Relaxed structures: AlIn2N2P

In AlIn2N2P, a fraction x of the P atoms was replaced by Sb. Every composition used one cell of 12 atoms with 2 of these sites, and the atoms and the lattice relaxed.

AlIn2N2P (started in Imm2), relaxed in BEEF-vdW (VASP):
{"group": "Cm", "cell": {"a": 6.436, "b": 10.651, "c": 3.686, "beta": 124.94}, "sites": [["Al", "2a", 0.4404, 0, 0.9405], ["In", "4b", 0.0302, 0.181, 0.0301], ["N", "4b", 0.2668, 0.1563, 0.7668], ["P", "2a", 0.2156, 0.5, 0.7157]]}

AlIn2N2P (Imm2), relaxed in HISS (our DFT code):
{"group": "Imm2", "cell": {"a": 3.608, "b": 10.437, "c": 5.172}, "sites": [["Al", "2b", 0, 0.5, 0.0628], ["In", "4d", 0, 0.182, 0.9681], ["N", "4d", 0, 0.3417, 0.2352], ["P", "2a", 0, 0, 0.2808]]}

AlIn2N2P (Imm2), relaxed in HSE06 (our DFT code):
{"group": "Imm2", "cell": {"a": 3.632, "b": 10.488, "c": 5.206}, "sites": [["Al", "2b", 0, 0.5, 0.0624], ["In", "4d", 0, 0.182, 0.9678], ["N", "4d", 0, 0.3421, 0.235], ["P", "2a", 0, 0, 0.282]]}

AlIn2N2P (started in Imm2), relaxed in vdW-DF-cx (SIESTA):
{"group": "Cm", "cell": {"a": 6.401, "b": 10.604, "c": 3.668, "beta": 124.95}, "sites": [["Al", "2a", 0.0606, 0.5, 0.0607], ["In", "4b", 0.4686, 0.3182, 0.9685], ["N", "4b", 0.2351, 0.3424, 0.2351], ["P", "2a", 0.2821, 0, 0.2822]]}

Al2In4N4SbP (Cm), relaxed in PBEsol (our DFT code):
{"group": "Cm", "cell": {"a": 6.496, "b": 10.646, "c": 6.488, "beta": 110.56}, "sites": [["Al", "2a", 0.0275, 0.5, 0.945], ["Al", "2a", 0.0556, 0, 0.4737], ["In", "4b", 0.473, 0.1978, 0.5235], ["In", "4b", 0.4842, 0.3184, 0.0177], ["N", "4b", 0.1175, 0.3384, 0.8821], ["N", "4b", 0.1192, 0.1575, 0.3805], ["P", "2a", 0.1427, 0, 0.8583], ["Sb", "2a", 0.1365, 0.5, 0.3652]]}

Al2In4N4SbP (Cm), relaxed in BEEF-vdW (VASP):
{"group": "Cm", "cell": {"a": 6.608, "b": 10.808, "c": 6.6, "beta": 110.39}, "sites": [["Al", "2a", 0.0254, 0.5, 0.9462], ["Al", "2a", 0.0546, 0, 0.4752], ["In", "4b", 0.4738, 0.1962, 0.5226], ["In", "4b", 0.4853, 0.3196, 0.017], ["N", "4b", 0.116, 0.3403, 0.8828], ["N", "4b", 0.1185, 0.1558, 0.382], ["P", "2a", 0.1444, 0, 0.8562], ["Sb", "2a", 0.1383, 0.5, 0.3635]]}

Al2In4N4SbP (Cm), relaxed in HISS (our DFT code):
{"group": "Cm", "cell": {"a": 6.45, "b": 10.582, "c": 6.444, "beta": 110.33}, "sites": [["Al", "2a", 0.0279, 0.5, 0.9465], ["Al", "2a", 0.054, 0, 0.473], ["In", "4b", 0.4733, 0.1967, 0.5232], ["In", "4b", 0.4846, 0.3186, 0.0179], ["N", "4b", 0.1176, 0.3381, 0.8819], ["N", "4b", 0.119, 0.1579, 0.381], ["P", "2a", 0.1427, 0, 0.8579], ["Sb", "2a", 0.1365, 0.5, 0.3648]]}

Al2In4N4SbP (Cm), relaxed in HSE06 (our DFT code):
{"group": "Cm", "cell": {"a": 6.497, "b": 10.63, "c": 6.491, "beta": 110.37}, "sites": [["Al", "2a", 0.0275, 0.5, 0.9462], ["Al", "2a", 0.0544, 0, 0.4734], ["In", "4b", 0.473, 0.1969, 0.5234], ["In", "4b", 0.4844, 0.3186, 0.018], ["N", "4b", 0.1174, 0.3385, 0.8819], ["N", "4b", 0.119, 0.1575, 0.381], ["P", "2a", 0.1433, 0, 0.8574], ["Sb", "2a", 0.1372, 0.5, 0.3643]]}

Al2In4N4SbP (Cm), relaxed in vdW-DF-cx (SIESTA):
{"group": "Cm", "cell": {"a": 6.551, "b": 10.763, "c": 6.545, "beta": 110.26}, "sites": [["Al", "2a", 0.026, 0.5, 0.9456], ["Al", "2a", 0.0547, 0, 0.475], ["In", "4b", 0.4736, 0.1968, 0.5231], ["In", "4b", 0.4844, 0.3187, 0.0176], ["N", "4b", 0.1172, 0.3388, 0.8819], ["N", "4b", 0.1193, 0.1571, 0.381], ["P", "2a", 0.1429, 0, 0.8579], ["Sb", "2a", 0.1373, 0.5, 0.3641]]}

AlIn2N2Sb (Cm), relaxed in r2SCAN (our DFT code):
{"group": "Cm", "cell": {"a": 6.689, "b": 10.79, "c": 3.754, "beta": 124.12}, "sites": [["Al", "2a", 0.3974, 0, 0.8972], ["In", "4b", 0.051, 0.1966, 0.0512], ["N", "4b", 0.2626, 0.1605, 0.7626], ["Sb", "2a", 0.2254, 0.5, 0.7251]]}

AlIn2N2Sb (Cm), relaxed in PBEsol (our DFT code):
{"group": "Cm", "cell": {"a": 6.689, "b": 10.763, "c": 3.695, "beta": 123.49}, "sites": [["Al", "2a", 0.3929, 0, 0.8922], ["In", "4b", 0.0518, 0.1985, 0.0523], ["N", "4b", 0.2623, 0.1614, 0.7626], ["Sb", "2a", 0.2288, 0.5, 0.7279]]}

AlIn2N2Sb (Cm), relaxed in BEEF-vdW (VASP):
{"group": "Cm", "cell": {"a": 6.819, "b": 10.937, "c": 3.787, "beta": 123.7}, "sites": [["Al", "2a", 0.3963, 0, 0.8956], ["In", "4b", 0.0503, 0.1964, 0.0506], ["N", "4b", 0.2644, 0.1593, 0.7646], ["Sb", "2a", 0.2245, 0.5, 0.7239]]}

AlIn2N2Sb (Cm), relaxed in HSE06 (our DFT code):
{"group": "Cm", "cell": {"a": 6.657, "b": 10.754, "c": 3.762, "beta": 124.41}, "sites": [["Al", "2a", 0.1019, 0.5, 0.1021], ["In", "4b", 0.4484, 0.3038, 0.9484], ["N", "4b", 0.2379, 0.3387, 0.2377], ["Sb", "2a", 0.2755, 0, 0.2757]]}
